Relaxed structures: La2Pt4SnSi3

In La2Pt4SnSi3, one Si atom in 9 (5-fold site) was replaced by Ga or Ge. All runs used one cell of 30 atoms, in which the atoms and the lattice relaxed.

La2Pt4SnSi3 (C222), relaxed in r2SCAN:
{"group": "C222", "cell": {"a": 6.155, "b": 6.194, "c": 10.153}, "sites": [["La", "4k", 0.25, 0.25, 0.2443], ["Pt", "2a", 0, 0, 0], ["Pt", "2b", 0, 0.5, 0], ["Pt", "4k", 0.25, 0.25, 0.6405], ["Si", "2d", 0, 0, 0.5], ["Si", "4k", 0.25, 0.25, 0.8787], ["Sn", "2c", 0, 0.5, 0.5]]}

La2Pt4SnSi3 (C222), relaxed in PBEsol:
{"group": "C222", "cell": {"a": 6.113, "b": 6.14, "c": 10.098}, "sites": [["La", "4k", 0.25, 0.25, 0.2443], ["Pt", "2a", 0, 0, 0], ["Pt", "2b", 0, 0.5, 0], ["Pt", "4k", 0.25, 0.25, 0.6412], ["Si", "2d", 0, 0, 0.5], ["Si", "4k", 0.25, 0.25, 0.878], ["Sn", "2c", 0, 0.5, 0.5]]}

La2Pt4SnSi3 (C222), relaxed in r2SCAN+rVV10:
{"group": "C222", "cell": {"a": 6.135, "b": 6.172, "c": 10.118}, "sites": [["La", "4k", 0.25, 0.25, 0.2446], ["Pt", "2a", 0, 0, 0], ["Pt", "2b", 0, 0.5, 0], ["Pt", "4k", 0.25, 0.25, 0.6403], ["Si", "2d", 0, 0, 0.5], ["Si", "4k", 0.25, 0.25, 0.8784], ["Sn", "2c", 0, 0.5, 0.5]]}

La2Pt4SnSi3 (C222), relaxed in HSE06:
{"group": "C222", "cell": {"a": 6.142, "b": 6.186, "c": 10.1}, "sites": [["La", "4k", 0.25, 0.25, 0.2454], ["Pt", "2a", 0, 0, 0], ["Pt", "2b", 0, 0.5, 0], ["Pt", "4k", 0.25, 0.25, 0.6393], ["Si", "2d", 0, 0, 0.5], ["Si", "4k", 0.25, 0.25, 0.8789], ["Sn", "2c", 0, 0.5, 0.5]]}

Ga substituting for Si (5-fold site) in La2Pt4SnSi3 (C222), 1 in 9, relaxed in r2SCAN:
30
Lattice="-4.3789 4.369 0 -8.8574 -4.4687 0 0 0 10.052" pbc="T T T"
Pt -6.417 -2.165 0.054
Pt -8.736 0.153 0.057
Pt -2.407 2.099 0.054
Pt -4.467 4.149 0.057
Si -11.03 -0.083 1.066
Si -2.251 -0.061 1.235
Si -6.573 -0.006 1.235
La -8.841 -2.268 2.364
La -4.419 -2.215 2.527
La -4.406 2.149 2.527
Pt -11.03 -0.083 3.504
Pt -6.642 -0.069 3.657
Pt -2.182 0.002 3.657
Si -8.838 -4.449 5.017
Sn -6.681 -2.308 5.008
Sn -11.001 -2.227 5.008
Si -8.844 -0.086 5.017
Si -4.412 -0.033 5.029
Sn -6.602 2.151 5.038
Pt -8.835 2.119 6.377
Pt -4.368 2.184 6.377
Pt -8.841 -2.268 6.467
La -6.638 -0.075 7.562
La -2.186 0.009 7.562
La -11.03 -0.083 7.66
Si -4.339 -2.142 8.767
Si -4.485 2.076 8.767
Ga -8.841 -2.268 9.014
Pt -4.412 -0.033 10.034
Pt -6.602 2.151 10.03

Ga substituting for Si (5-fold site) in La2Pt4SnSi3 (C222), 1 in 9, relaxed in PBEsol:
30
Lattice="-4.3459 4.3359 0 -8.7879 -4.4322 0 0 0 9.9935" pbc="T T T"
Pt -6.374 -2.146 0.053
Pt -8.669 0.146 0.054
Pt -2.382 2.082 0.053
Pt -4.433 4.126 0.054
Si -10.945 -0.08 1.063
Si -2.235 -0.062 1.24
Si -6.521 -0.002 1.24
La -8.772 -2.248 2.348
La -4.385 -2.198 2.513
La -4.371 2.134 2.513
Pt -10.945 -0.08 3.472
Pt -6.589 -0.068 3.633
Pt -2.166 0.004 3.633
Si -8.768 -4.414 4.988
Sn -6.632 -2.292 4.978
Sn -10.912 -2.205 4.978
Si -8.776 -0.083 4.988
Si -4.378 -0.032 4.999
Sn -6.551 2.136 5.008
Pt -4.423 -2.231 6.341
Pt -4.333 2.167 6.341
Pt -8.772 -2.248 6.442
La -6.585 -0.072 7.516
La -2.171 0.008 7.516
La -10.945 -0.08 7.614
Si -4.306 -2.126 8.707
Si -4.45 2.061 8.707
Ga -8.772 -2.248 8.96
Pt -4.378 -0.032 9.98
Pt -6.551 2.136 9.976

Ga substituting for Si (5-fold site) in La2Pt4SnSi3 (C222), 1 in 9, relaxed in r2SCAN+rVV10:
30
Lattice="-4.3631 4.3546 0 -8.8218 -4.4503 0 0 0 10.0181" pbc="T T T"
Pt -6.399 -2.156 0.052
Pt -8.702 0.15 0.054
Pt -2.391 2.092 0.052
Pt -4.451 4.141 0.054
Si -10.987 -0.08 1.064
Si -2.243 -0.061 1.236
Si -6.547 -0.003 1.236
La -8.806 -2.257 2.358
La -4.401 -2.206 2.518
La -4.389 2.143 2.518
Pt -10.987 -0.08 3.492
Pt -6.617 -0.068 3.648
Pt -2.173 0.004 3.648
Si -8.801 -4.43 5.001
Sn -6.656 -2.3 4.991
Sn -10.956 -2.214 4.991
Si -8.811 -0.084 5.001
Si -4.395 -0.032 5.012
Sn -6.577 2.145 5.02
Pt -8.806 -2.257 6.448
Pt -8.802 2.113 6.353
Pt -4.351 2.178 6.353
La -6.611 -0.072 7.534
La -2.179 0.009 7.534
La -10.987 -0.08 7.633
Si -4.323 -2.134 8.734
Si -4.467 2.07 8.734
Ga -8.806 -2.257 8.982
Pt -4.395 -0.032 10.003
Pt -6.577 2.145 9.998

Ga substituting for Si (5-fold site) in La2Pt4SnSi3 (C222), 1 in 9, relaxed in HSE06:
30
Lattice="-4.3711 4.3608 0 -8.8595 -4.4784 0 0 0 9.9857" pbc="T T T"
Pt -6.402 -2.159 0.055
Pt -8.717 0.158 0.059
Pt -2.419 2.081 0.055
Pt -4.475 4.125 0.059
Si -11.025 -0.098 1.024
Si -2.263 -0.075 1.229
Si -6.558 -0.003 1.229
La -8.84 -2.278 2.363
La -4.416 -2.216 2.525
La -4.404 2.137 2.525
Pt -11.025 -0.098 3.465
Pt -6.642 -0.082 3.652
Pt -2.178 0.004 3.652
Si -8.839 -4.454 4.985
Sn -6.686 -2.327 4.974
Sn -10.994 -2.23 4.974
Si -8.841 -0.102 4.985
Si -4.41 -0.039 4.996
Sn -6.596 2.141 5.005
Pt -8.831 2.101 6.32
Pt -4.36 2.182 6.32
Pt -8.84 -2.278 6.424
La -6.628 -0.081 7.497
La -2.193 0.003 7.497
La -11.025 -0.098 7.606
Si -4.325 -2.133 8.707
Si -4.495 2.054 8.707
Ga -8.84 -2.278 8.977
Pt -4.41 -0.039 9.969
Pt -6.596 2.141 9.965

Ge substituting for Si (5-fold site) in La2Pt4SnSi3 (C222), 1 in 9, relaxed in r2SCAN:
30
Lattice="-4.3835 4.3763 0 -8.8315 -4.441 0 0 0 10.0682" pbc="T T T"
Pt -6.449 -2.162 0.035
Pt -8.735 0.129 0.036
Pt -2.361 2.119 0.035
Pt -4.458 4.204 0.036
Si -11.012 -0.054 1.117
Si -6.576 -0.004 1.241
Si -2.234 -0.039 1.241
La -8.821 -2.242 2.393
La -4.412 -2.214 2.505
La -4.398 2.171 2.505
Pt -11.012 -0.054 3.554
Pt -6.619 -0.043 3.662
Pt -2.191 0 3.662
Si -8.819 -4.426 5.027
Sn -6.636 -2.272 5.019
Sn -11.005 -2.212 5.019
Si -8.823 -0.058 5.027
Si -4.405 -0.022 5.04
Sn -6.597 2.167 5.046
Pt -8.821 -2.242 6.422
Pt -8.814 2.145 6.408
Pt -4.379 2.188 6.408
La -6.622 -0.052 7.587
La -2.188 0.009 7.587
La -11.012 -0.054 7.667
Si -4.354 -2.157 8.806
Si -4.456 2.114 8.806
Ge -8.821 -2.242 8.949
Pt -4.405 -0.022 10.058
Pt -6.597 2.167 10.055

Ge substituting for Si (5-fold site) in La2Pt4SnSi3 (C222), 1 in 9, relaxed in PBEsol:
30
Lattice="-4.3422 4.3359 0 -8.7508 -4.4025 0 0 0 10.0331" pbc="T T T"
Pt -6.402 -2.14 0.032
Pt -8.654 0.113 0.034
Pt -2.327 2.096 0.032
Pt -4.417 4.179 0.034
Si -10.911 -0.055 1.119
Si -6.513 -0.001 1.252
Si -2.216 -0.043 1.252
La -8.74 -2.223 2.383
La -4.373 -2.196 2.496
La -4.356 2.152 2.496
Pt -10.911 -0.055 3.528
Pt -6.557 -0.046 3.644
Pt -2.172 0.001 3.644
Si -8.738 -4.389 5.009
Sn -6.579 -2.255 5.002
Sn -10.901 -2.191 5.002
Si -8.741 -0.058 5.009
Si -4.364 -0.022 5.021
Sn -6.535 2.146 5.027
Pt -8.74 -2.223 6.417
Pt -8.733 2.124 6.391
Pt -4.338 2.167 6.391
La -10.911 -0.055 7.641
La -6.557 -0.05 7.558
La -2.171 0.006 7.558
Si -4.317 -2.142 8.765
Si -4.412 2.098 8.765
Ge -8.74 -2.223 8.912
Pt -4.364 -0.022 10.027
Pt -6.535 2.146 10.024

Ge substituting for Si (5-fold site) in La2Pt4SnSi3 (C222), 1 in 9, relaxed in r2SCAN+rVV10:
30
Lattice="-4.3649 4.3583 0 -8.7926 -4.4213 0 0 0 10.0463" pbc="T T T"
Pt -6.428 -2.151 0.033
Pt -8.697 0.122 0.034
Pt -2.344 2.109 0.033
Pt -4.439 4.195 0.034
Si -10.965 -0.052 1.118
Si -6.548 -0.003 1.244
Si -2.224 -0.039 1.244
La -8.782 -2.232 2.391
La -4.393 -2.205 2.5
La -4.379 2.163 2.5
Pt -10.965 -0.052 3.546
Pt -6.59 -0.042 3.653
Pt -2.182 0 3.653
Si -8.779 -4.407 5.016
Sn -6.607 -2.261 5.008
Sn -10.957 -2.202 5.008
Si -8.785 -0.056 5.016
Si -4.386 -0.021 5.029
Sn -6.568 2.158 5.035
Pt -8.782 -2.232 6.41
Pt -8.776 2.138 6.395
Pt -4.361 2.179 6.395
La -10.965 -0.052 7.647
La -6.592 -0.05 7.569
La -2.179 0.008 7.569
Si -4.338 -2.151 8.785
Si -4.434 2.109 8.785
Ge -8.782 -2.232 8.925
Pt -4.386 -0.021 10.038
Pt -6.568 2.158 10.035

Ge substituting for Si (5-fold site) in La2Pt4SnSi3 (C222), 1 in 9, relaxed in HSE06:
30
Lattice="-4.3772 4.3685 0 -8.8226 -4.437 0 0 0 10.0069" pbc="T T T"
Pt -6.43 -2.148 0.033
Pt -8.71 0.139 0.033
Pt -2.37 2.102 0.033
Pt -4.467 4.184 0.033
Si -11 -0.057 1.078
Si -2.243 -0.051 1.233
Si -6.557 0.005 1.233
La -8.811 -2.241 2.391
La -4.406 -2.208 2.509
La -4.394 2.162 2.509
Pt -11 -0.057 3.521
Pt -6.619 -0.048 3.652
Pt -2.181 0.003 3.652
Si -8.805 -4.42 4.995
Sn -6.64 -2.277 4.989
Sn -10.983 -2.205 4.989
Si -8.818 -0.062 4.995
Si -4.4 -0.023 5.008
Sn -6.589 2.161 5.017
Pt -8.811 -2.241 6.399
Pt -8.808 2.134 6.354
Pt -4.369 2.189 6.354
La -6.609 -0.052 7.524
La -2.191 0.006 7.524
La -11 -0.057 7.614
Si -4.339 -2.144 8.752
Si -4.461 2.099 8.752
Ge -8.811 -2.241 8.927
Pt -4.4 -0.023 9.999
Pt -6.589 2.161 9.997
